Tm3PbB (Pm-3m)

Tm3PbB was derived from Tm3PbC (Pm-3m) by replacing C by B.

The geometry is from PBEsol (VASP, 520 eV cutoff) under symmetry constraints. Single-point runs followed with MVS (VASP). Values from the machine-learned potential PET-OMat-S and r2SCAN (VASP) follow a separate relaxation.

Computing times, on virtual CPUs of a shared Intel Xeon server
Method | k-points | One run
PBEsol (VASP) | 7×7×7 | 10 min on 8 CPUs
MVS (VASP) | 7×7×7 | 60 min on 1 CPU
r2SCAN (VASP) | 7×7×7 | 10 min on 16 CPUs
PET-OMat-S | n/a | under 1 s on 1 CPU
One run is the wall time to compute the 5-atom cell from scratch, at fixed geometry with those k-points, plus any analysis of its bands, orbitals and charges, which differs between methods.

PBEsol: Without U the 4f levels lie too near the Fermi level. MVS: Without U the 4f levels lie too near the Fermi level. r2SCAN: Without U the 4f levels lie too near the Fermi level. MVS is the meta-GGA “made very simple”, a forerunner of SCAN. The density of states is a broadened average over interpolated bands, and can be 20% or more from the value at the Fermi level itself. The spins were started parallel, and another order may lie lower.

The crystal is cubic (Pm-3m). Its primitive cell in extended XYZ format, in Å:
5
Lattice="4.9476 0 0 0 4.9476 0 0 0 4.9476" pbc="T T T"
B 2.474 2.474 2.474
Tm 0 2.474 2.474
Tm 2.474 0 2.474
Tm 2.474 2.474 0
Pb 0 0 0

Property | Method and value
Formation energy (eV/atom) | PBEsol gives −0.283, PET-OMat-S gives −0.427
Spin moment per atom (μB) | PBEsol gives 0.95, MVS gives 1.18, r2SCAN gives 1.10
Volume per atom (Å³) | PBEsol gives 24.22, PET-OMat-S gives 24.40, r2SCAN gives 24.82
Bulk modulus (GPa) | PET-OMat-S gives 66
Density of states at E_F (states/eV per atom) | PBEsol gives 4.99, MVS gives 1.91, r2SCAN gives 2.11

It has no band gap in PBEsol, and the states at the Fermi level are mainly Tm f.

At 0 K, PET-OMat-S finds no imaginary vibration in a supercell of 40 atoms.